Relaxed structures: Sc2InAl3Mg3O12

In Sc2InAl3Mg3O12, every Mg atom was replaced by Cu or Cd. Each began in the structure of Sc2InAl3Mg3O12, and the atoms and the lattice relaxed within its symmetry.

Sc2InAl3Cu3O12 (Cm), spin-polarized, relaxed in PBEsol (VASP):
{"group": "Cm", "cell": {"a": 5.638, "b": 9.749, "c": 8.493, "beta": 102.72}, "sites": [["Al", "2a", 0.2083, 0, 0.6392], ["Al", "4b", 0.2145, 0.3347, 0.639], ["Cu", "2a", 0.2782, 0.5, 0.3365], ["Cu", "4b", 0.2869, 0.1653, 0.3589], ["In", "2a", 0.4972, 0.5, 0.9829], ["O", "2a", 0.1227, 0, 0.4119], ["O", "2a", 0.1971, 0.5, 0.1003], ["O", "2a", 0.2997, 0, 0.8602], ["O", "2a", 0.3821, 0.5, 0.6513], ["O", "4b", 0.1439, 0.339, 0.4117], ["O", "4b", 0.2093, 0.1692, 0.1181], ["O", "4b", 0.2793, 0.3229, 0.86], ["O", "4b", 0.3747, 0.166, 0.6231], ["Sc", "4b", 0.4989, 0.1677, 0.998]]}

Sc2InAl3Cd3O12 (Cm), relaxed in PBEsol (VASP):
{"group": "Cm", "cell": {"a": 5.717, "b": 9.903, "c": 9.077, "beta": 102.1}, "sites": [["Al", "2a", 0.285, 0.5, 0.3499], ["Al", "4b", 0.282, 0.1658, 0.3492], ["Cd", "2a", 0.2242, 0, 0.6685], ["Cd", "4b", 0.2229, 0.3324, 0.6722], ["In", "2a", 0.0072, 0, 0.0199], ["O", "2a", 0.1146, 0, 0.3457], ["O", "2a", 0.2132, 0.5, 0.1387], ["O", "2a", 0.3166, 0, 0.9106], ["O", "2a", 0.3492, 0.5, 0.5574], ["O", "4b", 0.1124, 0.3335, 0.3366], ["O", "4b", 0.2128, 0.1664, 0.1387], ["O", "4b", 0.2982, 0.327, 0.9125], ["O", "4b", 0.3531, 0.1682, 0.5554], ["Sc", "4b", 0.0135, 0.3335, 0.0401]]}

Sc2InAl3Cd3O12 (Cm), held on the lattice of Sc2InAl3Mg3O12, relaxed in r2SCAN (VASP):
{"group": "Cm", "cell": {"a": 5.639, "b": 9.768, "c": 8.522, "beta": 102.74}, "sites": [["Al", "2a", 0.2864, 0.5, 0.3494], ["Al", "4b", 0.2806, 0.1649, 0.348], ["Cd", "2a", 0.2238, 0, 0.6637], ["Cd", "4b", 0.2229, 0.332, 0.6725], ["In", "2a", 0.0044, 0, 0.0106], ["O", "2a", 0.1162, 0, 0.3515], ["O", "2a", 0.2211, 0.5, 0.1365], ["O", "2a", 0.3222, 0, 0.9109], ["O", "2a", 0.3466, 0.5, 0.5607], ["O", "4b", 0.1111, 0.3336, 0.3328], ["O", "4b", 0.2075, 0.1618, 0.136], ["O", "4b", 0.2965, 0.3241, 0.9166], ["O", "4b", 0.356, 0.1702, 0.5574], ["Sc", "4b", 0.0151, 0.3338, 0.0452]]}

Sc2InAl3Cd3O12 (Cm), held on the lattice of Sc2InAl3Mg3O12, relaxed in PBEsol (VASP):
{"group": "Cm", "cell": {"a": 5.64, "b": 9.769, "c": 8.536, "beta": 102.73}, "sites": [["Al", "2a", 0.2135, 0, 0.6506], ["Al", "4b", 0.2196, 0.3352, 0.6522], ["Cd", "2a", 0.2755, 0.5, 0.3355], ["Cd", "4b", 0.2767, 0.168, 0.3263], ["In", "2a", 0.4964, 0.5, 0.9918], ["O", "2a", 0.1532, 0, 0.4383], ["O", "2a", 0.1762, 0.5, 0.0889], ["O", "2a", 0.279, 0, 0.8645], ["O", "2a", 0.3837, 0.5, 0.6482], ["O", "4b", 0.1434, 0.3295, 0.4418], ["O", "4b", 0.2043, 0.1767, 0.0829], ["O", "4b", 0.2931, 0.3383, 0.865], ["O", "4b", 0.3894, 0.1664, 0.6686], ["Sc", "4b", 0.4848, 0.1661, 0.9542]]}
